Relaxed structures: SrCaSi

Biaxial strain was applied to SrCaSi in the (001) plane. Positive strain is tensile. The atoms and the rest of the lattice relaxed, so that the only stress is the imposed one.

SrCaSi (Pnma), relaxed in r2SCAN (VASP):
{"group": "Pnma", "cell": {"a": 8.098, "b": 4.939, "c": 9.106}, "sites": [["Ca", "4c", 0.1476, 0.25, 0.9256], ["Si", "4c", 0.2321, 0.75, 0.105], ["Sr", "4c", 0.0218, 0.25, 0.3207]]}

SrCaSi (Pnma), -1% biaxial strain in the (001) plane, relaxed in r2SCAN (VASP):
{"group": "Pnma", "cell": {"a": 8.019, "b": 4.889, "c": 9.176}, "sites": [["Ca", "4c", 0.148, 0.25, 0.9267], ["Si", "4c", 0.2338, 0.75, 0.1068], ["Sr", "4c", 0.0216, 0.25, 0.3206]]}

SrCaSi (Pnma), -1% biaxial strain in the (001) plane, relaxed in PBEsol (VASP):
{"group": "Pnma", "cell": {"a": 7.899, "b": 4.842, "c": 9.09}, "sites": [["Ca", "4c", 0.1494, 0.25, 0.9271], ["Si", "4c", 0.2344, 0.75, 0.1075], ["Sr", "4c", 0.0217, 0.25, 0.3196]]}

SrCaSi (Pnma), +1% biaxial strain in the (001) plane, relaxed in r2SCAN (VASP):
{"group": "Pnma", "cell": {"a": 8.181, "b": 4.988, "c": 9.033}, "sites": [["Ca", "4c", 0.1473, 0.25, 0.9244], ["Si", "4c", 0.2301, 0.75, 0.1032], ["Sr", "4c", 0.0223, 0.25, 0.3208]]}

SrCaSi (Pnma), +1% biaxial strain in the (001) plane, relaxed in PBEsol (VASP):
{"group": "Pnma", "cell": {"a": 8.058, "b": 4.94, "c": 8.942}, "sites": [["Ca", "4c", 0.1485, 0.25, 0.9247], ["Si", "4c", 0.2304, 0.75, 0.1037], ["Sr", "4c", 0.022, 0.25, 0.32]]}

SrCaSi (Pnma), +2% biaxial strain in the (001) plane, relaxed in r2SCAN (VASP):
{"group": "Pnma", "cell": {"a": 8.262, "b": 5.037, "c": 8.959}, "sites": [["Ca", "4c", 0.1471, 0.25, 0.923], ["Si", "4c", 0.2278, 0.75, 0.1013], ["Sr", "4c", 0.023, 0.25, 0.3207]]}

SrCaSi (Pnma), +2% biaxial strain in the (001) plane, relaxed in PBEsol (VASP):
{"group": "Pnma", "cell": {"a": 8.138, "b": 4.989, "c": 8.865}, "sites": [["Ca", "4c", 0.1483, 0.25, 0.9233], ["Si", "4c", 0.228, 0.75, 0.1017], ["Sr", "4c", 0.0225, 0.25, 0.32]]}

SrCaSi (Pnma), +2% biaxial strain in the (001) plane, other dimensions held, relaxed in r2SCAN (VASP):
{"group": "Pnma", "cell": {"a": 8.262, "b": 5.037, "c": 9.105}, "sites": [["Ca", "4c", 0.1464, 0.25, 0.9246], ["Si", "4c", 0.2297, 0.75, 0.103], ["Sr", "4c", 0.0232, 0.25, 0.3217]]}

SrCaSi (Pnma), +2% biaxial strain in the (001) plane, other dimensions held, relaxed in PBEsol (VASP):
{"group": "Pnma", "cell": {"a": 8.138, "b": 4.989, "c": 9.016}, "sites": [["Ca", "4c", 0.1475, 0.25, 0.9249], ["Si", "4c", 0.2301, 0.75, 0.1036], ["Sr", "4c", 0.0228, 0.25, 0.321]]}
